TaAsS (P4/nmm)

TaAsS was modelled from UAsSe (P4/nmm) by replacing U by Ta, then replacing Se by S.

We optimised the atoms and lattice with plane-wave r2SCAN in VASP, keeping the symmetry. We then ran the hybrid HSE06 (VASP) and RPA@r2SCAN (VASP) on the result. For comparison we relaxed it with PBEsol (VASP).

Computing times, on virtual CPUs of a shared Intel Xeon server
Method | k-points | One run
r2SCAN (VASP) | 10×10×5 | not given
r2SCAN (GPAW) | 10×10×5 | 2.7 min on 2 CPUs
PBEsol (VASP) | 10×10×5 | not given
rMS-RPBEl (VASP) | 10×10×5 | not given
SCAN (VASP) | 10×10×5 | not given
HSE06 (VASP) | 8×8×4 | not given
RPA@r2SCAN (VASP) | n/a | not given
One run is the wall time to compute the 6-atom cell from scratch, at fixed geometry with those k-points, plus any analysis of its bands, orbitals and charges, which differs between methods. HSE06 (VASP) takes its exact exchange from every second k-point along each axis. The RPA's time for a cell covers about twenty starts of its program, on the primitive cell and several k-meshes, which count as one run.

A machine-learned potential finds that this structure, once disturbed, distorts and gains at least 234 meV per atom. The formation energy's elemental references include the S8 molecule. The RPA's numerical error is about 5 meV per atom in a crystal with a clear gap and 15 in one without, or at times three times that, so it doesn't resolve smaller differences. HSE06 tends to make a metal's bands too wide and its moments too large, so a GGA is often nearer to measurement. The density of states is a broadened average over interpolated bands, and can be 20% or more from the value at the Fermi level itself.

Formation energy (eV/atom): r2SCAN gives −0.313, PBEsol gives −0.315, RPA@r2SCAN gives −0.385
Volume per atom (Å³): r2SCAN gives 17.28, PBEsol gives 16.63
Density of states at E_F (states/eV per atom): r2SCAN gives 0.66, HSE06 gives 0.46, PBEsol gives 0.71

It has no band gap in r2SCAN, and the states at the Fermi level are mainly Ta d. It has none in HSE06 either.

At 0 K, the machine-learned potential MACE-MPA-0 finds almost no stiffness against one strain.

The crystal is tetragonal (P4/nmm). Its primitive cell in extended XYZ format, in Å:
6
Lattice="3.8108 0 0 0 3.8108 0 0 0 7.1391" pbc="T T T"
As 0 0 0
As 1.905 1.905 0
S 1.905 0 4.453
S 0 1.905 2.686
Ta 1.905 0 1.855
Ta 0 1.905 5.285